Relaxed structures: BaYIn2

Films of BaYIn2 with (110) faces were cut to different thicknesses. Each has the bulk's composition, and bare surfaces. Indices refer to the conventional cell of the ordered crystal (P4/mmm). The in-plane lattice was held at the bulk's, and all atoms relaxed.

BaYIn2 (P4/mmm), relaxed in PBEsol:
{"group": "P4/mmm", "cell": {"a": 3.905, "c": 7.983}, "sites": [["Ba", "1a", 0, 0, 0], ["In", "2h", 0.5, 0.5, 0.2945], ["Y", "1b", 0, 0, 0.5]]}

BaYIn2 (P4/mmm), relaxed in r2SCAN+SOC:
{"group": "P4/mmm", "cell": {"a": 3.981, "c": 8.067}, "sites": [["Ba", "1a", 0, 0, 0], ["In", "2h", 0.5, 0.5, 0.2971], ["Y", "1b", 0, 0, 0.5]]}

The (110) surface of BaYIn2 (P4/mmm), 5.5 Å film, relaxed in r2SCAN:
8
Lattice="8.0706 0 0 0 5.6316 0 0 0 15.7612" pbc="T T F"
Ba 0 2.816 6.083
Y 4.035 2.816 6.371
In 2.415 0 6.612
In 5.656 0 6.612
In 2.415 2.816 9.15
In 5.656 2.816 9.15
Y 4.035 0 9.39
Ba 0 0 9.678

The (110) surface of BaYIn2 (P4/mmm), 5.5 Å film, relaxed in PBEsol:
8
Lattice="7.9835 0 0 0 5.5225 0 0 0 15.7612" pbc="T T F"
Ba 0 2.761 6.119
Y 3.992 2.761 6.316
In 2.368 0 6.719
In 5.616 0 6.719
In 2.368 2.761 9.042
In 5.616 2.761 9.042
Y 3.992 0 9.445
Ba 0 0 9.642

The (110) surface of BaYIn2 (P4/mmm), 5.5 Å film, relaxed in r2SCAN+SOC:
8
Lattice="8.067 0 0 0 5.6299 0 0 0 15.7612" pbc="T T F"
Ba 0 2.815 6.086
Y 4.034 2.815 6.374
In 2.415 0 6.609
In 5.652 0 6.609
In 2.415 2.815 9.152
In 5.652 2.815 9.152
Y 4.034 0 9.387
Ba 0 0 9.675

The (110) surface of BaYIn2 (P4/mmm), 8.3 Å film, relaxed in r2SCAN:
12
Lattice="8.0706 0 0 0 5.6316 0 0 0 18.5224" pbc="T T F"
Ba 0 2.816 5.956
In 2.485 0 6.425
In 5.585 0 6.425
Y 4.035 2.816 6.835
Ba 0 0 9.261
Y 4.035 0 9.261
In 2.045 2.816 9.261
In 6.025 2.816 9.261
Y 4.035 2.816 11.688
In 2.485 0 12.098
In 5.585 0 12.098
Ba 0 2.816 12.567

The (110) surface of BaYIn2 (P4/mmm), 8.3 Å film, relaxed in PBEsol:
12
Lattice="7.9835 0 0 0 5.5225 0 0 0 18.5224" pbc="T T F"
Ba 0 2.761 6.053
In 2.426 0 6.495
In 5.557 0 6.495
Y 3.992 2.761 6.831
Ba 0 0 9.261
Y 3.992 0 9.261
In 2.041 2.761 9.261
In 5.943 2.761 9.261
Y 3.992 2.761 11.691
In 2.426 0 12.027
In 5.557 0 12.027
Ba 0 2.761 12.469

The (110) surface of BaYIn2 (P4/mmm), 8.3 Å film, relaxed in r2SCAN+SOC:
12
Lattice="8.067 0 0 0 5.6299 0 0 0 18.5224" pbc="T T F"
Ba 0 2.815 5.958
In 2.485 0 6.425
In 5.582 0 6.425
Y 4.034 2.815 6.836
Ba 0 0 9.261
Y 4.034 0 9.261
In 2.045 2.815 9.261
In 6.022 2.815 9.261
Y 4.034 2.815 11.686
In 2.485 0 12.097
In 5.582 0 12.097
Ba 0 2.815 12.564

The (110) surface of BaYIn2 (P4/mmm), 11.0 Å film, relaxed in r2SCAN:
16
Lattice="8.0706 0 0 0 5.6316 0 0 0 21.2837" pbc="T T F"
Ba 0 2.816 5.985
In 2.525 0 6.427
In 5.546 0 6.427
Y 4.035 2.816 6.731
Ba 0 0 9.045
In 2.174 2.816 9.287
In 5.896 2.816 9.287
Y 4.035 0 9.396
Y 4.035 2.816 11.888
In 2.174 0 11.997
In 5.896 0 11.997
Ba 0 2.816 12.239
Y 4.035 0 14.553
In 2.525 2.816 14.856
In 5.546 2.816 14.856
Ba 0 0 15.299

The (110) surface of BaYIn2 (P4/mmm), 11.0 Å film, relaxed in PBEsol:
16
Lattice="7.9835 0 0 0 5.5225 0 0 0 21.2837" pbc="T T F"
Ba 0 2.761 6.09
In 2.447 0 6.592
In 5.537 0 6.592
Y 3.992 2.761 6.676
Ba 0 0 9.207
In 2.181 2.761 9.212
In 5.803 2.761 9.212
Y 3.992 0 9.47
Y 3.992 2.761 11.814
In 2.181 0 12.072
In 5.803 0 12.072
Ba 0 2.761 12.076
Y 3.992 0 14.608
In 2.447 2.761 14.692
In 5.537 2.761 14.692
Ba 0 0 15.194

The (110) surface of BaYIn2 (P4/mmm), 11.0 Å film, relaxed in r2SCAN+SOC:
16
Lattice="8.067 0 0 0 5.6299 0 0 0 21.2837" pbc="T T F"
Ba 0 2.815 5.986
In 2.524 0 6.429
In 5.543 0 6.429
Y 4.034 2.815 6.734
Ba 0 0 9.045
In 2.172 2.815 9.288
In 5.895 2.815 9.288
Y 4.034 0 9.396
Y 4.034 2.815 11.888
In 2.172 0 11.995
In 5.895 0 11.995
Ba 0 2.815 12.239
Y 4.034 0 14.549
In 2.524 2.815 14.855
In 5.543 2.815 14.855
Ba 0 0 15.298

The (110) surface of BaYIn2 (P4/mmm), 13.8 Å film, relaxed in r2SCAN:
20
Lattice="8.0706 0 0 0 5.6316 0 0 0 24.0449" pbc="T T F"
Ba 0 2.816 5.982
In 2.497 0 6.383
In 5.574 0 6.383
Y 4.035 2.816 6.596
Ba 0 0 9.095
In 2.308 2.816 9.244
In 5.762 2.816 9.244
Y 4.035 0 9.296
In 2.328 0 12.022
In 5.742 0 12.022
Ba 0 2.816 12.022
Y 4.035 2.816 12.022
Y 4.035 0 14.749
In 2.308 2.816 14.801
In 5.762 2.816 14.801
Ba 0 0 14.95
Y 4.035 2.816 17.449
In 2.497 0 17.662
In 5.574 0 17.662
Ba 0 2.816 18.063

The (110) surface of BaYIn2 (P4/mmm), 13.8 Å film, relaxed in PBEsol:
20
Lattice="7.9835 0 0 0 5.5225 0 0 0 24.0449" pbc="T T F"
Ba 0 2.761 6.141
In 2.439 0 6.553
In 5.544 0 6.553
Y 3.992 2.761 6.664
Ba 0 0 9.181
In 2.258 2.761 9.275
In 5.725 2.761 9.275
Y 3.992 0 9.384
In 2.26 0 12.022
In 5.723 0 12.022
Ba 0 2.761 12.022
Y 3.992 2.761 12.022
Y 3.992 0 14.661
In 2.258 2.761 14.77
In 5.725 2.761 14.77
Ba 0 0 14.864
Y 3.992 2.761 17.381
In 2.439 0 17.492
In 5.544 0 17.492
Ba 0 2.761 17.904

The (110) surface of BaYIn2 (P4/mmm), 13.8 Å film, relaxed in r2SCAN+SOC:
20
Lattice="8.067 0 0 0 5.6299 0 0 0 24.0449" pbc="T T F"
Ba 0 2.815 5.986
In 2.497 0 6.382
In 5.57 0 6.382
Y 4.034 2.815 6.598
Ba 0 0 9.094
In 2.307 2.815 9.245
In 5.76 2.815 9.245
Y 4.034 0 9.296
In 2.328 0 12.022
In 5.739 0 12.022
Ba 0 2.815 12.022
Y 4.034 2.815 12.022
Y 4.034 0 14.749
In 2.307 2.815 14.8
In 5.76 2.815 14.8
Ba 0 0 14.951
Y 4.034 2.815 17.447
In 2.497 0 17.663
In 5.57 0 17.663
Ba 0 2.815 18.059
